Relaxed structures: B13N2

In B13N2 at 8 GPa, every N atom was replaced by C or P. Each began in the structure of B13N2, and the atoms and the lattice relaxed at 8 GPa within its symmetry.

B13C2 (R-3m), at 8 GPa, relaxed in r2SCAN (VASP):
{"group": "R-3m", "cell": {"a": 5.592, "c": 11.936}, "sites": [["B", "3b", 0, 0, 0.5], ["B", "18h", 0.01, 0.505, 0.3084], ["B", "18h", 0.1055, 0.2109, 0.8863], ["C", "6c", 0, 0, 0.3803]]}

B13C2 (R-3m), at 8 GPa, relaxed in PBEsol (VASP):
{"group": "R-3m", "cell": {"a": 5.581, "c": 11.904}, "sites": [["B", "3b", 0, 0, 0.5], ["B", "18h", 0.0099, 0.505, 0.3084], ["B", "18h", 0.1054, 0.2108, 0.8861], ["C", "6c", 0, 0, 0.3793]]}

B13P2 (R-3m), at 8 GPa, relaxed in r2SCAN (VASP):
{"group": "R-3m", "cell": {"a": 6.001, "c": 12.411}, "sites": [["B", "3b", 0, 0, 0.5], ["B", "18h", 0.0286, 0.5143, 0.6912], ["B", "18h", 0.1025, 0.205, 0.8816], ["P", "6c", 0, 0, 0.361]]}

B13P2 (R-3m), at 8 GPa, relaxed in PBEsol (VASP):
{"group": "R-3m", "cell": {"a": 5.997, "c": 12.266}, "sites": [["B", "3b", 0, 0, 0.5], ["B", "18h", 0.0292, 0.5146, 0.6919], ["B", "18h", 0.1022, 0.2044, 0.881], ["P", "6c", 0, 0, 0.3576]]}
